Computed properties of SrCoCuGa2 (P4/mmm)

SrCoCuGa2 was derived from SrCoZnGa2 (P4/mmm) by replacing Zn by Cu.

The geometry is from r2SCAN (VASP, 500 eV cutoff) under symmetry constraints. Single-point runs followed with optB88-vdW+SOC (VASP). Values from PBEsol (VASP) and the machine-learned potential MACE-MPA-0 follow a separate relaxation.

Computing times, on virtual CPUs of a shared Intel Xeon server
Method | k-points | One run
r2SCAN (VASP) | 8×8×8 | 4.2 min on 2 CPUs
PBEsol (VASP) | 8×8×8 | 89 s on 1 CPU
optB88-vdW+SOC (VASP) | 8×8×8 | 5.8 min on 2 CPUs
TM (VASP) | 8×8×8 | 2 min on 4 CPUs
MACE-MPA-0 | n/a | under 1 s on 1 CPU
One run is the wall time to compute the 5-atom cell from scratch, at fixed geometry with those k-points, plus any analysis of its bands, orbitals and charges, which differs between methods.

A machine-learned potential finds that this structure, once disturbed, distorts and gains at least 64 meV per atom. The properties listed below are for a state with no moment on Co. Optical values are for the mean permittivity over polarisations, from direct transitions, broadened by 0.1 eV or more, and lack excitons, local fields and phonons. They have a k-mesh of their own (14×14×14), which can leave them a few per cent off. Free electrons have Gaussian fillings of 0.2 eV here, and an assumed damping of 0.1 eV. In tests on known metals, the reflectance of orange or red light was typically 5 points off, but up to 30 in coloured ones such as copper and gold. In tests on known crystals, the index and extinction at 193 nm were typically 0.1 off, and at times 0.6. The density of states is a broadened average over interpolated bands, and can be 20% or more from the value at the Fermi level itself.

Property | Method and value
Formation energy (eV/atom) | r2SCAN gives −0.165, PBEsol gives −0.184, MACE-MPA-0 gives −0.212
Volume per atom (Å³) | r2SCAN gives 19.39, PBEsol gives 19.04, MACE-MPA-0 gives 19.95
Reflectance at 589 nm (%) | r2SCAN gives 48.7, PBEsol gives 52.0
Refractive index at 589 nm | r2SCAN gives 4.39, PBEsol gives 4.32
Extinction coefficient at 193 nm | r2SCAN gives 1.86, PBEsol gives 1.95
Bulk modulus (GPa) | MACE-MPA-0 gives 64
Density of states at E_F (states/eV per atom) | r2SCAN gives 0.34, PBEsol gives 0.43, optB88-vdW+SOC gives 0.42

It has no band gap in r2SCAN, and the states at the Fermi level are mainly Co d.

At 0 K, MACE-MPA-0 finds it unstable, with imaginary vibration at the zone centre (down to 32i cm⁻¹).

The crystal is tetragonal, P4/mmm (No. 123), with a = 4.488 Å, c = 4.815 Å. Its sites are Co 1d (1/2, 1/2, 1/2); Cu 1c (1/2, 1/2, 0); Ga 2e (0, 1/2, 1/2); Sr 1a (0, 0, 0).